Relaxed structures: VPtTe4

In VPtTe4 at 6 GPa, every Te atom was replaced by S or Se. Each began in the structure of VPtTe4, and the atoms and the lattice relaxed at 6 GPa within its symmetry.

VPtTe4 (P2/m), at 6 GPa, spin-polarized, relaxed in PBEsol (VASP):
{"group": "P2/m", "cell": {"a": 5.445, "b": 3.735, "c": 6.721, "beta": 90.88}, "sites": [["Pt", "1f", 0, 0.5, 0.5], ["Te", "2m", 0.2683, 0, 0.3302], ["Te", "2n", 0.2798, 0.5, 0.8353], ["V", "1a", 0, 0, 0]]}

VPtTe4 (P2/m), at 6 GPa, spin-polarized, relaxed in PBE (CP2K):
{"group": "P2/m", "cell": {"a": 5.614, "b": 3.838, "c": 6.789, "beta": 90.45}, "sites": [["Pt", "1f", 0, 0.5, 0.5], ["Te", "2m", 0.2644, 0, 0.3319], ["Te", "2n", 0.2752, 0.5, 0.835], ["V", "1a", 0, 0, 0]]}

VPtS4 (P2/m), at 6 GPa, spin-polarized, relaxed in PBEsol (VASP):
{"group": "P2/m", "cell": {"a": 4.85, "b": 3.337, "c": 5.883, "beta": 90.01}, "sites": [["Pt", "1f", 0, 0.5, 0.5], ["S", "2m", 0.2709, 0, 0.3265], ["S", "2n", 0.2767, 0.5, 0.8358], ["V", "1a", 0, 0, 0]]}

VPtSe4 (P2/m), at 6 GPa, spin-polarized, relaxed in PBEsol (VASP):
{"group": "P2/m", "cell": {"a": 5.124, "b": 3.493, "c": 6.173, "beta": 90.18}, "sites": [["Pt", "1f", 0, 0.5, 0.5], ["Se", "2m", 0.2727, 0, 0.3276], ["Se", "2n", 0.279, 0.5, 0.8363], ["V", "1a", 0, 0, 0]]}
